Relaxed structures: SrHg

In SrHg, every Hg atom was replaced by Mg, Cd, In or Tl. Each began in the structure of SrHg, and the atoms and the lattice relaxed within its symmetry.

SrHg (Pm-3m), relaxed in r2SCAN (VASP):
{"group": "Pm-3m", "cell": {"a": 3.975}, "sites": [["Hg", "1a", 0, 0, 0], ["Sr", "1b", 0.5, 0.5, 0.5]]}

SrHg (Pm-3m), relaxed in r2SCAN+D3(BJ) (GPAW):
{"group": "Pm-3m", "cell": {"a": 3.95}, "sites": [["Hg", "1a", 0, 0, 0], ["Sr", "1b", 0.5, 0.5, 0.5]]}

SrMg (Pm-3m), relaxed in r2SCAN+D3(BJ) (GPAW):
{"group": "Pm-3m", "cell": {"a": 4.168}, "sites": [["Mg", "1a", 0, 0, 0], ["Sr", "1b", 0.5, 0.5, 0.5]]}

SrCd (Pm-3m), relaxed in r2SCAN+D3(BJ) (GPAW):
{"group": "Pm-3m", "cell": {"a": 4.003}, "sites": [["Cd", "1a", 0, 0, 0], ["Sr", "1b", 0.5, 0.5, 0.5]]}

SrIn (Pm-3m), unstable to distortion according to a learned potential, relaxed in r2SCAN+D3(BJ) (GPAW):
{"group": "Pm-3m", "cell": {"a": 4.023}, "sites": [["In", "1a", 0, 0, 0], ["Sr", "1b", 0.5, 0.5, 0.5]]}

SrTl (Pm-3m), relaxed in LDA (Quantum ESPRESSO):
{"group": "Pm-3m", "cell": {"a": 3.946}, "sites": [["Sr", "1b", 0.5, 0.5, 0.5], ["Tl", "1a", 0, 0, 0]]}

SrTl (Pm-3m), held on the lattice of SrHg, relaxed in r2SCAN (VASP):
{"group": "Pm-3m", "cell": {"a": 3.975}, "sites": [["Sr", "1b", 0.5, 0.5, 0.5], ["Tl", "1a", 0, 0, 0]]}

SrTl (Pm-3m), held on the lattice of SrHg, relaxed in PBEsol (VASP):
{"group": "Pm-3m", "cell": {"a": 3.925}, "sites": [["Sr", "1b", 0.5, 0.5, 0.5], ["Tl", "1a", 0, 0, 0]]}

SrTl (Pm-3m), held on the lattice of SrHg, relaxed in r2SCAN+D3(BJ) (GPAW):
{"group": "Pm-3m", "cell": {"a": 3.95}, "sites": [["Sr", "1b", 0.5, 0.5, 0.5], ["Tl", "1a", 0, 0, 0]]}
